Trigonal TiVS2Se2 from first principles

This crystal was built from HfTaS2Se2 (P-3m1; itself made from HfSe2 by substitution) by replacing Ta by V, then replacing Hf by Ti.

How was it computed?
We optimised the atoms and lattice with plane-wave rVV10 in VASP, keeping the symmetry. For comparison we relaxed it with r2SCAN+rVV10 (our DFT code).

Computing times, on virtual CPUs of a shared AMD EPYC server
Method | k-points | One run
rVV10 (VASP) | 11×11×3 | not given
rMS-RPBEl (VASP) | 11×11×3 | not given
r2SCAN+rVV10 (our DFT code) | 11×11×3 | 42 s on 1 CPU
HSE06 (VASP) | 6×6×2 | not given
PBEsol+DMFT (w2dynamics) | 14×14×4 | not given
One run is the wall time to compute the 6-atom cell from scratch, at fixed geometry with those k-points, plus any analysis of its bands, orbitals and charges, which differs between methods. DMFT's k-points and times are for primitive cells, which can have fewer atoms, and one run covers its bands and all the iterations of its loop.

In a related crystal, the magnetocrystalline anisotropy (positive for an easy axis) still moved with levels on about a quarter more k-points along each axis than its usual fine mesh. The formation energy's elemental references include the S8 molecule. The anisotropy is the energy with the spins across an axis, as a mean over such directions, less that with them along it. Here that axis is the crystal's main axis of symmetry. It is the spin-orbit part alone, with no dipolar or shape energy, for a perfectly ordered crystal at 0 K, from the magnetic force theorem on a finer k-mesh than the one listed (in the first method, 22×22×6). In tests on 17 metals, PBEsol gave the measured sign for 16, but came within a factor of two for only 10. A semiconductor whose gap it closes can get the wrong sign, as MnTe did. Bulk TiVS2Se2 was computed with parallel spins. At its relaxed geometry under rVV10, one antiparallel start ends about 35 meV per magnetic atom higher, and no other order was tried. The geometry comes from the rVV10 functional, which tends to make lattice constants too large, by up to about 3%.

Where are the atoms?
The crystal is trigonal (P-3m1). Its primitive cell in extended XYZ format, in Å:
6
Lattice="3.4262 0 0 -1.7131 2.9672 0 0 0 11.8758" pbc="T T T"
S 0 1.978 1.433
S 1.713 0.989 10.442
Se 1.713 0.989 4.369
Se 0 1.978 7.507
Ti 0 0 0
V 0 0 5.938

What does the calculation predict?
Method | Formation energy (eV/atom) | Spin moment per atom (μB) | Volume per atom (Å³) | Magnetocrystalline anisotropy (positive for an easy axis), in meV/atom
rVV10 | −1.035 | 0.13 | 20.12 | −0.042
r2SCAN+rVV10 | −1.224 | 0.17 | 19.83 | −0.070

It has no band gap in rVV10, and the states at the Fermi level are mainly V d and Ti d. The hybrid HSE06 in our DFT code has no result, as its electronic state failed the program's own checks. Dynamical mean-field theory (PBEsol+DMFT in w2dynamics; U = 4.9 eV and J = 0.64 eV on V d; a static U of 3 eV on S p and 3 eV on Se p) describes the paramagnet at 600 K. Such results depend on U and J, and some true Mott insulators stay metals. The paramagnet is a Fermi liquid. It has a mass enhancement of 1.6 and no large unscreened d moment.

What is known of its stability?
At 0 K, rVV10 in our DFT code finds no imaginary vibration at the zone centre.